CrSO4 (C2/c)

CrSO4 was modelled from CuSO4 (C2/c) by replacing Cu by Cr.

We optimised the atoms and lattice with plane-wave PBEsol in VASP, keeping the symmetry. We then ran the hybrid HSE06 (VASP) on the result.

Computing times, on virtual CPUs of a shared Intel Xeon server
Method | k-points | One run
PBEsol (VASP) | 5×5×3 | not given
r2SCAN (VASP) | 5×5×3 | not given
mBEEF (VASP) | 5×5×3 | not given
LC-ωPBE (VASP) | 3×3×2 | not given
HSE06 (VASP) | 3×3×2 | not given
PBEsol+DMFT (w2dynamics) | 8×8×4 | 9.5 min on 8 CPUs
One run is the wall time to compute the 12-atom cell from scratch, at fixed geometry with those k-points, plus any analysis of its bands, orbitals and charges, which differs between methods. DMFT's k-points and times are for primitive cells, which can have fewer atoms, and one run covers its bands and all the iterations of its loop.

The formation energy's elemental references include the S8 molecule. Bulk CrSO4 was computed with parallel spins. At its relaxed geometry under PBEsol, one antiparallel start ends within 15 meV per magnetic atom, so the true order is left open.

The crystal is monoclinic (C2/c). Its primitive cell in extended XYZ format, in Å:
12
Lattice="3.9329 -2.7696 0.0246 3.9329 2.7696 0.0246 -1.0005 0 7.6589" pbc="T T T"
O 4.044 -1.431 0.772
O 2.822 1.431 6.936
O 3.322 -1.431 3.107
O 3.543 1.431 4.601
O 0.44 0.34 6.066
O 6.425 -0.34 1.642
O 5.925 0.34 5.472
O 0.941 -0.34 2.236
S 3.683 -2.278 1.939
S 3.183 2.278 5.769
Cr 1.966 1.385 0.012
Cr 1.466 -1.385 3.842

Band gap (eV): PBEsol gives 1.60, HSE06 gives 4.91
Formation energy (eV/atom): PBEsol gives −1.448
Spin moment per atom (μB): PBEsol gives 0.67, HSE06 gives 0.67
Volume per atom (Å³): PBEsol gives 13.92

In PBEsol the valence edge is mainly Cr d; the conduction edge is mainly Cr d. LC-ωPBE typically makes a semiconductor's gap 4.5 eV too wide. The hybrid LC-ωPBE in the program VASP disagrees on the band gap, giving 10.59 eV. The Bethe-Salpeter method HSE06+BSE in the program VASP has no result, as its attraction between an electron and a hole came out nearly as large as the gap, or larger. The machine-learned potential SevenNet-0 has no result, as it relaxes the crystal to another structure. Dynamical mean-field theory (PBEsol+DMFT in w2dynamics; U = 5.7 eV and J = 0.7 eV on Cr d; a static U of 8 eV on O p and 3 eV on S p) describes the paramagnet at 600 K. Such results depend on U and J, and a gap is typically 0.6 eV off. The paramagnet is an insulator, whose states are 89% Cr d just below the gap and 80% just above. It has a gap of about 4.1 eV and unscreened d moments of up to 3.9 μB.

At 0 K, PBEsol finds no imaginary vibration at the zone centre.